Relaxed structures: BaMg6Al2

In BaMg6Al2, one Mg atom in 48 (12-fold site) was replaced by Cd or Sn. All runs used one cell of 72 atoms, in which the atoms and the lattice relaxed.

BaMg6Al2 (P4/mmm), relaxed in r2SCAN:
{"group": "P4/mmm", "cell": {"a": 4.822, "c": 9.739}, "sites": [["Al", "2h", 0.5, 0.5, 0.1381], ["Ba", "1a", 0, 0, 0], ["Mg", "1b", 0, 0, 0.5], ["Mg", "1d", 0.5, 0.5, 0.5], ["Mg", "4i", 0, 0.5, 0.2955]]}

BaMg6Al2 (P4/mmm), relaxed in PBEsol:
{"group": "P4/mmm", "cell": {"a": 4.762, "c": 9.8}, "sites": [["Al", "2h", 0.5, 0.5, 0.1349], ["Ba", "1a", 0, 0, 0], ["Mg", "1b", 0, 0, 0.5], ["Mg", "1d", 0.5, 0.5, 0.5], ["Mg", "4i", 0, 0.5, 0.2927]]}

BaMg6Al2 (P4/mmm), relaxed in HSE06:
{"group": "P4/mmm", "cell": {"a": 4.824, "c": 9.768}, "sites": [["Al", "2h", 0.5, 0.5, 0.1371], ["Ba", "1a", 0, 0, 0], ["Mg", "1b", 0, 0, 0.5], ["Mg", "1d", 0.5, 0.5, 0.5], ["Mg", "4i", 0, 0.5, 0.2931]]}

Cd substituting for Mg (12-fold site) in BaMg6Al2 (P4/mmm), 1 in 48, relaxed in r2SCAN:
{"group": "I4/mmm", "cell": {"a": 13.641, "c": 19.412}, "sites": [["Al", "16n", 0, 0.2493, 0.1802], ["Al", "16n", 0, 0.2499, 0.3187], ["Ba", "4d", 0, 0.5, 0.25], ["Ba", "4e", 0, 0, 0.2501], ["Ba", "8f", 0.25, 0.25, 0.25], ["Cd", "2a", 0, 0, 0], ["Mg", "2b", 0, 0, 0.5], ["Mg", "4c", 0, 0.5, 0], ["Mg", "8h", 0.2498, 0.2498, 0.5], ["Mg", "8i", 0, 0.2521, 0], ["Mg", "8j", 0, 0.2499, 0.5], ["Mg", "16m", 0.1228, 0.1228, 0.1002], ["Mg", "16m", 0.1248, 0.1248, 0.3977], ["Mg", "32o", 0.1249, 0.3748, 0.3977]]}

Cd substituting for Mg (12-fold site) in BaMg6Al2 (P4/mmm), 1 in 48, relaxed in PBEsol:
{"group": "I4/mmm", "cell": {"a": 13.486, "c": 19.484}, "sites": [["Al", "16n", 0, 0.2492, 0.1816], ["Al", "16n", 0, 0.2499, 0.3172], ["Ba", "4d", 0, 0.5, 0.25], ["Ba", "4e", 0, 0, 0.25], ["Ba", "8f", 0.25, 0.25, 0.25], ["Cd", "2a", 0, 0, 0], ["Mg", "2b", 0, 0, 0.5], ["Mg", "4c", 0, 0.5, 0], ["Mg", "8h", 0.2497, 0.2497, 0.5], ["Mg", "8i", 0, 0.2518, 0], ["Mg", "8j", 0, 0.2499, 0.5], ["Mg", "16m", 0.1227, 0.1227, 0.1015], ["Mg", "16m", 0.1248, 0.1248, 0.3963], ["Mg", "32o", 0.1249, 0.3749, 0.3963]]}

Cd substituting for Mg (12-fold site) in BaMg6Al2 (P4/mmm), 1 in 48, relaxed in HSE06:
{"group": "I4/mmm", "cell": {"a": 13.648, "c": 19.474}, "sites": [["Al", "16n", 0, 0.2494, 0.1809], ["Al", "16n", 0, 0.25, 0.3184], ["Ba", "4d", 0, 0.5, 0.25], ["Ba", "4e", 0, 0, 0.2502], ["Ba", "8f", 0.25, 0.25, 0.25], ["Cd", "2a", 0, 0, 0], ["Mg", "2b", 0, 0, 0.5], ["Mg", "4c", 0, 0.5, 0], ["Mg", "8h", 0.2499, 0.2499, 0.5], ["Mg", "8i", 0, 0.2516, 0], ["Mg", "8j", 0, 0.25, 0.5], ["Mg", "16m", 0.123, 0.123, 0.102], ["Mg", "16m", 0.1249, 0.1249, 0.3966], ["Mg", "32o", 0.125, 0.375, 0.3965]]}

Sn substituting for Mg (12-fold site) in BaMg6Al2 (P4/mmm), 1 in 48, relaxed in r2SCAN:
{"group": "I4/mmm", "cell": {"a": 13.629, "c": 19.495}, "sites": [["Al", "16n", 0, 0.2494, 0.3184], ["Al", "16n", 0, 0.2495, 0.1804], ["Ba", "4d", 0, 0.5, 0.25], ["Ba", "4e", 0, 0, 0.2505], ["Ba", "8f", 0.25, 0.25, 0.25], ["Mg", "2b", 0, 0, 0.5], ["Mg", "4c", 0, 0.5, 0], ["Mg", "8h", 0.2493, 0.2493, 0.5], ["Mg", "8i", 0, 0.2535, 0], ["Mg", "8j", 0, 0.2499, 0.5], ["Mg", "16m", 0.1252, 0.1252, 0.1011], ["Mg", "16m", 0.1254, 0.1254, 0.3974], ["Mg", "32o", 0.1245, 0.3748, 0.3974], ["Sn", "2a", 0, 0, 0]]}

Sn substituting for Mg (12-fold site) in BaMg6Al2 (P4/mmm), 1 in 48, relaxed in PBEsol:
{"group": "I4/mmm", "cell": {"a": 13.468, "c": 19.586}, "sites": [["Al", "16n", 0, 0.2494, 0.3171], ["Al", "16n", 0, 0.2495, 0.1819], ["Ba", "4d", 0, 0.5, 0.25], ["Ba", "4e", 0, 0, 0.2506], ["Ba", "8f", 0.25, 0.25, 0.25], ["Mg", "2b", 0, 0, 0.5], ["Mg", "4c", 0, 0.5, 0], ["Mg", "8h", 0.2494, 0.2494, 0.5], ["Mg", "8i", 0, 0.2528, 0], ["Mg", "8j", 0, 0.25, 0.5], ["Mg", "16m", 0.1252, 0.1252, 0.1027], ["Mg", "16m", 0.1254, 0.1254, 0.3961], ["Mg", "32o", 0.1245, 0.3749, 0.396], ["Sn", "2a", 0, 0, 0]]}

Sn substituting for Mg (12-fold site) in BaMg6Al2 (P4/mmm), 1 in 48, relaxed in HSE06:
{"group": "I4/mmm", "cell": {"a": 13.627, "c": 19.581}, "sites": [["Al", "16n", 0, 0.2494, 0.3183], ["Al", "16n", 0, 0.2495, 0.1814], ["Ba", "4d", 0, 0.5, 0.25], ["Ba", "4e", 0, 0, 0.2511], ["Ba", "8f", 0.25, 0.25, 0.25], ["Mg", "2b", 0, 0, 0.5], ["Mg", "4c", 0, 0.5, 0], ["Mg", "8h", 0.2499, 0.2499, 0.5], ["Mg", "8i", 0, 0.2528, 0], ["Mg", "8j", 0, 0.2504, 0.5], ["Mg", "16m", 0.1248, 0.1248, 0.1029], ["Mg", "16m", 0.1258, 0.1258, 0.3966], ["Mg", "32o", 0.1248, 0.3752, 0.3961], ["Sn", "2a", 0, 0, 0]]}
